Computed properties of CuGaTeS (Cc)

This crystal was built from CuGaS2 (I-42d) by replacing 50% of the S by Te in an ordered pattern.

How was it computed?
Our DFT code relaxed the cell in HSE06, with our DFT code's soft PAW datasets, plane waves to 420 eV, Gaussian smearing of 0.02 eV, and energies, forces and stresses corrected to twice the k-points along each axis by r2SCAN's change. A copy was also relaxed with r2SCAN (our DFT code) and r2SCAN+rVV10+SOC (our DFT code).

Computing times, on virtual CPUs of a shared AMD EPYC server
Method | k-points | One run
HSE06 (our DFT code) | 4×4×4 | 1.9 min on 2 CPUs
r2SCAN (our DFT code) | 7×7×7 | 3.4 min on 1 CPU
r2SCAN+rVV10+SOC (our DFT code) | 7×7×7 | 1.7 min on 6 CPUs
SCAN+rVV10 (VASP) | 7×7×7 | not given
HSE12s (our DFT code) | 3×3×3 | 1.8 min on 1 CPU
One run is the wall time to compute the 8-atom cell from scratch, at fixed geometry with those k-points, plus any analysis of its bands, orbitals and charges, which differs between methods. Semilocal runs correct the energies, forces and stresses of HSE06 (our DFT code) and HSE12s (our DFT code) for a coarse k-mesh, and a single run's time leaves them out.

The formation energy's elemental references include the S8 molecule.

Where are the atoms?
The crystal is monoclinic (Cc). Its primitive cell in POSCAR format:
CuGaTeS
1.0
-2.8166 2.9004 5.6214
2.9004 -2.8166 5.6214
2.8148 2.8148 -5.5793
S Te Cu Ga
2 2 2 2
Direct
0.6238 0.6309 0.5049
0.3809 0.8738 0.0049
0.1211 0.1298 0.5007
0.8798 0.3711 0.0007
0.7015 0.2537 0.4551
0.0037 0.9515 0.9551
0.2856 0.7535 0.5393
0.5035 0.5356 0.0393

What is known of its stability?
At 0 K, HSE06 finds no imaginary vibration at the zone centre. Its HSE06 energy of mixing from CuGaS2 and CuGaTe2 in the I-42d structure is +39 meV/atom.

What does the calculation predict?
Property | HSE06 | r2SCAN | r2SCAN+rVV10+SOC
Band gap (eV) | 1.64 | 0.92 | n/a
Formation energy (eV/atom) | −0.544 | −0.499 | −0.503
Volume per atom (Å³) | 22.95 | 22.61 | 22.31
Harmonic-mean electron mass (m_e) | n/a | 0.121 | n/a
Harmonic-mean hole mass (m_e) | n/a | 0.29 | n/a

In HSE06 the gap is direct. All-electron LDA in the program FLEUR disagrees on the band gap, giving 0.41 eV.